Relaxed structures: WMoSe3Te

The amount of In in WMoSe3Te was varied, by putting it in place of one W atom in cells of 36 and 24 atoms. In each cell the atoms and the lattice relaxed.

WMoSe3Te (P-3m1), relaxed in rev-vdW-DF2 (VASP):
{"group": "P-3m1", "cell": {"a": 3.361, "c": 26.642}, "sites": [["Mo", "2d", "1/3", "2/3", 0.8788], ["Se", "2d", "1/3", "2/3", 0.059], ["Se", "2d", "1/3", "2/3", 0.1834], ["Se", "2d", "1/3", "2/3", 0.6985], ["Te", "2d", "1/3", "2/3", 0.5649], ["W", "2d", "1/3", "2/3", 0.3636]]}

In substituting for W in WMoSe3Te (P-3m1), 16.7% In, spin-polarized, relaxed in rev-vdW-DF2 (VASP):
{"group": "P31m", "cell": {"a": 5.865, "c": 26.733}, "sites": [["In", "1a", 0, 0, 0.6477], ["Mo", "1a", 0, 0, 0.1209], ["Mo", "2b", "1/3", "2/3", 0.1209], ["Mo", "3c", 0, 0.6671, 0.8803], ["Se", "1a", 0, 0, 0.2992], ["Se", "1a", 0, 0, 0.8182], ["Se", "1a", 0, 0, 0.942], ["Se", "2b", "1/3", "2/3", 0.2992], ["Se", "2b", "1/3", "2/3", 0.8188], ["Se", "2b", "1/3", "2/3", 0.9419], ["Se", "3c", 0, 0.6236, 0.7026], ["Se", "3c", 0, 0.6667, 0.0592], ["Se", "3c", 0, 0.6667, 0.1825], ["Te", "1a", 0, 0, 0.4318], ["Te", "2b", "1/3", "2/3", 0.4316], ["Te", "3c", 0, 0.6553, 0.5623], ["W", "2b", "1/3", "2/3", 0.6362], ["W", "3c", 0, 0.6667, 0.3607]]}

In substituting for W in WMoSe3Te (P-3m1), 25% In, relaxed in r2SCAN+D3(BJ) (VASP):
24
Lattice="3.3814 0 0 -1.6907 2.9284 0 0 0 53.816" pbc="T T T"
Se 0 1.952 1.428
Mo 1.691 0.976 3.059
Se 0 1.952 4.69
Se 1.691 0.976 7.856
W 0 1.952 9.48
Te 1.691 0.976 11.353
Te 0 1.952 14.924
In 1.691 0.976 17.338
Se 0 1.952 19.097
Se 1.691 0.976 22.282
Mo 0 1.952 23.914
Se 1.691 0.976 25.546
Se 0 1.952 28.722
Mo 1.691 0.976 30.353
Se 0 1.952 31.985
Se 1.691 0.976 35.154
W 0 1.952 36.779
Te 1.691 0.976 38.651
Te 0 1.952 42.157
W 1.691 0.976 44.029
Se 0 1.952 45.653
Se 1.691 0.976 48.816
Mo 0 1.952 50.447
Se 1.691 0.976 52.079

In substituting for W in WMoSe3Te (P-3m1), 25% In, relaxed in rev-vdW-DF2 (VASP):
24
Lattice="3.3762 0 0 -1.6881 2.9239 0 0 0 53.9507" pbc="T T T"
Se 0 1.949 1.409
Mo 1.688 0.975 3.061
Se 0 1.949 4.712
Se 1.688 0.975 7.831
W 0 1.949 9.478
Te 1.688 0.975 11.379
Te 0 1.949 14.851
In 1.688 0.975 17.313
Se 0 1.949 19.21
Se 1.688 0.975 22.368
Mo 0 1.949 24.02
Se 1.688 0.975 25.671
Se 0 1.949 28.797
Mo 1.688 0.975 30.449
Se 0 1.949 32.101
Se 1.688 0.975 35.234
W 0 1.949 36.882
Te 1.688 0.975 38.78
Te 0 1.949 42.235
W 1.688 0.975 44.132
Se 0 1.949 45.781
Se 1.688 0.975 48.919
Mo 0 1.949 50.571
Se 1.688 0.975 52.223
